Relaxed structures: Zr2AuZn

One point defect at a time was put into Zr2AuZn: Zn vacancy; Zr interstitial. The perfect cell has 32 atoms. Its lattice was held, and the atoms relaxed.

Zr2AuZn (I4/mmm), relaxed in r2SCAN:
{"group": "I4/mmm", "cell": {"a": 4.281, "c": 8.245}, "sites": [["Au", "2a", 0, 0, 0], ["Zn", "2b", 0, 0, 0.5], ["Zr", "4d", 0, 0.5, 0.25]]}

A neutral Zn vacancy in Zr2AuZn (I4/mmm), 32-atom cell, relaxed in r2SCAN:
{"group": "I4/mmm", "cell": {"a": 8.562, "c": 16.489}, "sites": [["Au", "4d", 0, 0.5, 0.25], ["Au", "4e", 0, 0, 0.2524], ["Au", "8h", 0.2378, 0.2378, 0], ["Zn", "2a", 0, 0, 0], ["Zn", "4c", 0, 0.5, 0], ["Zn", "8f", 0.25, 0.25, 0.25], ["Zr", "16n", 0, 0.2459, 0.3802], ["Zr", "16n", 0, 0.2558, 0.1279]]}

A neutral Zn vacancy in Zr2AuZn (I4/mmm), 32-atom cell, relaxed in PBEsol:
{"group": "I4/mmm", "cell": {"a": 8.428, "c": 16.49}, "sites": [["Au", "4d", 0, 0.5, 0.25], ["Au", "4e", 0, 0, 0.2517], ["Au", "8h", 0.2383, 0.2383, 0], ["Zn", "2a", 0, 0, 0], ["Zn", "4c", 0, 0.5, 0], ["Zn", "8f", 0.25, 0.25, 0.25], ["Zr", "16n", 0, 0.2459, 0.3799], ["Zr", "16n", 0, 0.2555, 0.1277]]}

A neutral Zr interstitial in Zr2AuZn (I4/mmm), 32-atom cell, relaxed in r2SCAN:
33
Lattice="0 -8.5624 0 -8.5624 0 0 4.2812 -4.2812 -8.2447" pbc="T T T"
Zn -2.269 -10.73 -8.183
Au 0.085 -8.562 -8.221
Zn -2.269 -6.395 -8.183
Au 4.192 -8.562 -8.091
Zr -2.093 -4.281 -6.455
Zr 1.843 -4.281 -6.506
Zr 2.165 -8.562 -6.393
Zr -0.055 -10.63 -6.281
Zr -0.055 -6.495 -6.281
Zr -2.274 -8.562 -6.207
Zr -4.405 -10.905 -6.1
Zr -4.405 -6.22 -6.1
Au 1.953 -10.268 -4.216
Au 1.953 -6.857 -4.216
Zn -3.603 -4.281 -4.206
Zr -0.45 -4.281 -4.25
Au -2.219 -10.563 -4.083
Zn -4.343 -8.562 -4.132
Zn -0.176 -8.562 -4.136
Au -2.219 -6.562 -4.083
Zr -6.207 -4.281 -3.729
Zr -2.177 -8.562 -2.11
Zr -4.497 -6.285 -2.1
Zr -4.497 -2.278 -2.1
Zr -6.619 -8.562 -1.99
Zr 0.081 -6.204 -2.025
Zr 0.081 -2.358 -2.025
Zr -2.222 -4.281 -1.92
Zn -6.441 -4.281 -1.131
Au -4.333 -8.562 -0.306
Au -0.126 -8.562 -0.061
Zn -2.166 -6.452 -0.108
Zn -2.166 -2.11 -0.108

A neutral Zr interstitial in Zr2AuZn (I4/mmm), 32-atom cell, relaxed in PBEsol:
33
Lattice="0 -8.4277 0 -8.4277 0 0 4.2139 -4.2139 -8.2452" pbc="T T T"
Zn -2.224 -10.583 -8.196
Au 0.079 -8.428 -8.238
Zn -2.224 -6.273 -8.196
Au 4.099 -8.428 -8.121
Zr 2.12 -8.428 -6.386
Zr -2.077 -4.214 -6.437
Zr 1.856 -4.214 -6.446
Zr -0.061 -10.469 -6.299
Zr -0.061 -6.386 -6.299
Zr -2.243 -8.428 -6.236
Zr -4.327 -10.702 -6.111
Zr -4.327 -6.154 -6.111
Au 1.911 -10.105 -4.223
Au 1.911 -6.75 -4.223
Zn -3.545 -4.214 -4.208
Zr -0.404 -4.214 -4.235
Au -2.172 -10.387 -4.096
Zn -4.27 -8.428 -4.134
Zn -0.195 -8.428 -4.138
Au -2.172 -6.468 -4.096
Zr -6.095 -4.214 -3.686
Zr -2.166 -8.428 -2.095
Zr -4.421 -6.204 -2.113
Zr -4.421 -2.224 -2.113
Zr -6.49 -8.428 -1.994
Zr 0.072 -6.138 -2.021
Zr 0.072 -2.29 -2.021
Zr -2.177 -4.214 -1.933
Zn -6.356 -4.214 -1.133
Au -4.268 -8.428 -0.242
Au -0.119 -8.428 -0.055
Zn -2.148 -6.358 -0.105
Zn -2.148 -2.069 -0.105
